Crystal record: Zr2PdN (R-3m)

Zr2PdN was modelled from Ti2PdN (R-3m) by replacing Ti by Zr.

The geometry is from r2SCAN (our DFT code, 500 eV cutoff) under symmetry constraints. Values from PBEsol (our DFT code) follow a separate relaxation.

Computing times, on virtual CPUs of a shared AMD EPYC server
Method | k-points | One run
r2SCAN (our DFT code) | 15×15×15 | 64 s on 1 CPU
PBEsol (our DFT code) | 15×15×15 | 40 s on 1 CPU
r2SCAN+rVV10 (VASP) | 15×15×15 | not given
TM (VASP) | 15×15×15 | not given
HSE06 (our DFT code) | 12×12×12 | 37 s on 8 CPUs
HSE12+SOC (our DFT code) | 12×12×12 | 3.1 min on 16 CPUs
One run is the wall time to compute the 4-atom cell from scratch, at fixed geometry with those k-points, plus any analysis of its bands, orbitals and charges, which differs between methods.

The plasma energy is the unscreened one, from the bands' slopes on the Fermi surface, which was sampled on a fine grid of its own, and not on the k-mesh. It is not the plasmon's energy, which is shifted by transitions between bands. Among metals that have been measured, Drude fits to optical data mostly come within 10% of such values for simple and noble metals. They are up to about 40% lower for transition metals and their compounds, and lower still for strongly correlated ones. The mean over directions is a root mean square, and can be far from the value in any one direction: here the values in the basal plane and along c differ by a factor of up to 1.6. The resistivity is only the part that phonons cause in a perfect, ordered crystal, by the Boltzmann equation with harmonic phonons and no thermal expansion. In tests, half of 74 compounds measured 1.1 to 2 times r2SCAN's value, or 1.2 to 2.1 times PBEsol's, in part from their defects. A quarter measured more, carbides often several times as much, and a few about a third less than was computed. With a mean free path under about 3 nm a real metal's resistivity begins to saturate. That is left out, and may be why PBEsol puts titanium's and vanadium's about 25% high. The mean over directions is the inverse of the mean conductivity, and is near a polycrystal's value.

The crystal is trigonal (R-3m). Its primitive cell in JSON:
{"lattice_angstrom": [[1.6116, 2.7913, 0.0], [-1.6116, 2.7913, 0.0], [0.0, -1.8609, 7.0136]], "species": ["N", "Zr", "Zr", "Pd"], "fractional": [[0.5, 0.5, 0.5], [0.228, 0.228, 0.6839], [0.772, 0.772, 0.3161], [0.0, 0.0, 0.0]]}

Formation energy (eV/atom): r2SCAN gives −1.158, PBEsol gives −1.160
Volume per atom (Å³): r2SCAN gives 15.77, PBEsol gives 15.36
Resistivity from phonons at 300 K (mean over directions), in μΩ cm: PBEsol gives 77.1
Drude plasma energy (mean over directions), in eV: r2SCAN gives 4.07, PBEsol gives 3.82

It has no band gap in r2SCAN. It has none in HSE06 or HSE12+SOC either.

At 0 K, PBEsol finds no imaginary vibration in a supercell of 500 atoms.